Relaxed structures: Ca3SbN

A uniaxial stress strained Ca3SbN along [110]. Positive strain is tensile. The atoms and the rest of the lattice relaxed, so that the only stress is the imposed one.

Ca3SbN (Pm-3m), -2% uniaxial strain along [110], relaxed in PBEsol (ABINIT):
{"group": "Cmmm", "cell": {"a": 6.656, "b": 6.817, "c": 4.817}, "sites": [["Ca", "2b", 0, 0.5, 0], ["Ca", "4f", 0.25, 0.25, 0.5], ["N", "2c", 0, 0.5, 0.5], ["Sb", "2a", 0, 0, 0]]}

Ca3SbN (Pm-3m), -1% uniaxial strain along [110], relaxed in PBEsol (ABINIT):
{"group": "Cmmm", "cell": {"a": 6.723, "b": 6.804, "c": 4.81}, "sites": [["Ca", "2b", 0, 0.5, 0], ["Ca", "4f", 0.25, 0.25, 0.5], ["N", "2c", 0, 0.5, 0.5], ["Sb", "2a", 0, 0, 0]]}

Ca3SbN (Pm-3m), +1% uniaxial strain along [110], relaxed in PBEsol (ABINIT):
{"group": "Cmmm", "cell": {"a": 6.78, "b": 6.859, "c": 4.795}, "sites": [["Ca", "2b", 0, 0.5, 0], ["Ca", "4f", 0.25, 0.25, 0.5], ["N", "2c", 0, 0.5, 0.5], ["Sb", "2a", 0, 0, 0]]}

Ca3SbN (Pm-3m), +2% uniaxial strain along [110], relaxed in PBEsol (ABINIT):
{"group": "Cmmm", "cell": {"a": 6.769, "b": 6.927, "c": 4.787}, "sites": [["Ca", "2b", 0, 0.5, 0], ["Ca", "4f", 0.25, 0.25, 0.5], ["N", "2c", 0, 0.5, 0.5], ["Sb", "2a", 0, 0, 0]]}

Ca3SbN (Pm-3m), +2% uniaxial strain along [110], other dimensions held, relaxed in PBEsol (ABINIT):
{"group": "Cmmm", "cell": {"a": 6.791, "b": 6.927, "c": 4.802}, "sites": [["Ca", "2b", 0, 0.5, 0], ["Ca", "4f", 0.25, 0.25, 0.5], ["N", "2c", 0, 0.5, 0.5], ["Sb", "2a", 0, 0, 0]]}
